Relaxed structures: CdHg4S5

One point defect at a time was put into CdHg4S5: S vacancy (site 3 of 3); Cd interstitial; Hg interstitial. The perfect cell has 30 atoms. Its lattice was held, and the atoms relaxed.

CdHg4S5 (I-4m2), relaxed in PBEsol:
{"group": "I-4m2", "cell": {"a": 4.154, "c": 29.24}, "sites": [["Cd", "2b", 0, 0, 0.5], ["Hg", "4e", 0, 0, 0.0993], ["Hg", "4e", 0, 0, 0.3002], ["S", "2d", 0, 0.5, 0.75], ["S", "4f", 0, 0.5, 0.1496], ["S", "4f", 0, 0.5, 0.5491]]}

A neutral S vacancy (site 3 of 3) in CdHg4S5 (I-4m2), 30-atom cell, relaxed in PBEsol:
29
Lattice="4.154 4.154 0 4.154 -8.308 0 2.077 2.077 -14.6198" pbc="T T T"
Cd 8.307 -3.845 -14.601
Cd 4.155 -0.309 -14.601
Cd 8.308 0 -14.337
S 3.896 -2.082 -12.923
S 8.566 -2.072 -12.923
Hg 2.783 1.989 -12.208
Hg 5.525 2.165 -12.208
Hg 6.231 -2.077 -11.159
S 6.231 4.154 -10.46
S 6.259 -4.342 -10.331
S 6.203 0.188 -10.331
Hg 4.154 -4.154 -8.858
Hg 4.052 -0.043 -8.919
Hg 4.256 4.197 -8.919
S 4.154 2.077 -7.387
S 4.156 -2.075 -7.336
S 8.306 -2.079 -7.336
Hg 6.266 -6.194 -5.893
Hg 6.231 -2.077 -5.858
Hg 6.196 2.04 -5.893
S 2.077 0 -4.376
S 6.235 -4.15 -4.32
S 6.227 -0.004 -4.32
Hg 4.154 -4.154 -2.85
Hg 4.115 -0.04 -2.874
Hg 4.193 4.194 -2.874
S 4.154 2.077 -1.366
S 4.131 -6.228 -1.291
S 4.177 -2.08 -1.291

A neutral Cd interstitial in CdHg4S5 (I-4m2), 30-atom cell, relaxed in PBEsol:
31
Lattice="4.154 4.154 0 4.154 -8.308 0 2.077 2.077 -14.6198" pbc="T T T"
S 4.287 -1.751 -13.504
S 8.182 -1.847 -13.454
S 4.07 2.368 -13.521
Cd 6.223 -0.496 -12.619
Hg 6.171 -5.972 -12.231
Hg 6.284 2.063 -11.909
S 6.123 4.225 -10.593
Hg 6.098 -2.679 -9.997
S 6.211 -0.365 -9.952
S 6.079 -4.987 -9.912
Hg 3.867 0.063 -9.04
Hg 4.384 3.786 -8.935
Hg 3.968 -4.342 -8.174
S 4.048 -2.035 -7.398
S 8.216 -2.46 -7.274
S 4.144 1.908 -7.33
Hg 6.19 -6.2 -5.954
Hg 6.101 -2.012 -5.882
Hg 6.209 2.121 -5.828
S 6.077 -4.141 -4.544
S 2.046 0.044 -4.48
S 6.176 0.03 -4.467
Hg 8.192 -4.014 -3.199
Hg 4.082 -3.901 -2.973
Hg 4.105 0.156 -3.001
S 4.082 -6.1 -1.769
S 4.021 2.275 -1.686
S 4.135 -1.882 -1.558
Cd 6.08 -5.969 -0.291
Cd 1.915 -1.79 -0.292
Cd 6.317 -1.788 -0.22

A neutral Hg interstitial in CdHg4S5 (I-4m2), 30-atom cell, relaxed in PBEsol:
31
Lattice="4.154 4.154 0 4.154 -8.308 0 2.077 2.077 -14.6198" pbc="T T T"
S 4.042 2.177 -13.417
S 8.139 -2.138 -13.257
S 4.266 -2.013 -13.252
Hg 6.184 -0.258 -12.851
Hg 6.134 -6.178 -12.102
Hg 6.207 2.334 -11.948
Hg 6.185 -2.191 -10.592
S 6.169 4.231 -10.387
S 6.116 -4.489 -10.146
S 6.235 0.102 -9.946
Hg 4.204 3.937 -8.86
Hg 3.952 -0.05 -8.794
Hg 4.126 -4.283 -8.4
S 8.282 -2.326 -7.297
S 4.133 -2.076 -7.285
S 4.083 1.99 -7.306
Hg 6.171 2.057 -5.892
Hg 6.19 -6.252 -5.823
Hg 6.231 -2.103 -5.832
S 6.181 -0.015 -4.457
S 6.147 -4.189 -4.425
S 2.023 -0.047 -4.433
Hg 8.249 -4.168 -3.022
Hg 4.068 -4.082 -2.985
Hg 4.109 -0.036 -3.021
S 4.069 -6.223 -1.62
S 4.057 2.062 -1.587
S 4.135 -2.057 -1.536
Cd 6.12 -6.142 -0.207
Cd 1.952 -2.047 -0.212
Cd 6.282 -2.06 -0.092
